Ti2RuMoN4 (P-6m2)

This crystal was modelled from Ti2NbMoN4 (P-6m2; itself made from MoN by substitution) by replacing Nb by Ru.

We optimised the atoms and lattice with plane-wave r2SCAN in our DFT code, keeping the symmetry. We then ran the hybrid HSE06 (our DFT code) and the hybrid HSE12+SOC (our DFT code) on the result. For comparison we relaxed it with PBEsol (our DFT code).

Computing times, on virtual CPUs of a shared AMD EPYC server
Method | k-points | One run
r2SCAN (our DFT code) | 15×15×4 | 59 s on 1 CPU
PBEsol (our DFT code) | 15×15×4 | 40 s on 1 CPU
r2SCAN+SOC (VASP) | 15×15×4 | not given
OFR2 (VASP) | 15×15×4 | not given
HSE06 (our DFT code) | 12×12×3 | 54 s on 4 CPUs
HSE12+SOC (our DFT code) | 12×12×3 | 6.8 min on 12 CPUs
One run is the wall time to compute the 8-atom cell from scratch, at fixed geometry with those k-points, plus any analysis of its bands, orbitals and charges, which differs between methods.

A machine-learned potential finds that this structure, once disturbed, distorts and gains at least 108 meV per atom. HSE06 tends to make a metal's bands too wide and its moments too large, so a GGA is often nearer to measurement. HSE12+SOC tends to make a metal's bands too wide and its moments too large, so a GGA is often nearer to measurement. HSE12 is a refit of the screened hybrid HSE06, with more exact exchange. The density of states is a broadened average over interpolated bands, and can be 20% or more from the value at the Fermi level itself.

Formation energy (eV/atom): r2SCAN gives −0.806, PBEsol gives −0.847
Volume per atom (Å³): r2SCAN gives 9.89, PBEsol gives 9.64
Density of states at E_F (states/eV per atom): r2SCAN gives 0.55, HSE06 gives 0.40, PBEsol gives 0.51, HSE12+SOC gives 0.39

It has no band gap in r2SCAN, and the states at the Fermi level are mainly Ru d and Ti d. It has none in HSE06 or HSE12+SOC either.

At 0 K, PBEsol finds a vibration that is very soft or unstable.

data_Ti2RuMoN4
_symmetry_space_group_name_H-M 'P-6m2'
_symmetry_Int_Tables_number 187
_cell_length_a 2.884
_cell_length_b 2.884
_cell_length_c 10.991
_cell_angle_alpha 90
_cell_angle_beta 90
_cell_angle_gamma 120
loop_
_atom_site_label
_atom_site_fract_x
_atom_site_fract_y
_atom_site_fract_z
N1 0.3333 0.6667 0.1419
N2 0.6667 0.3333 0.3786
Ti1 0 0 0.2442
Ru1 0 0 0
Mo1 0 0 0.5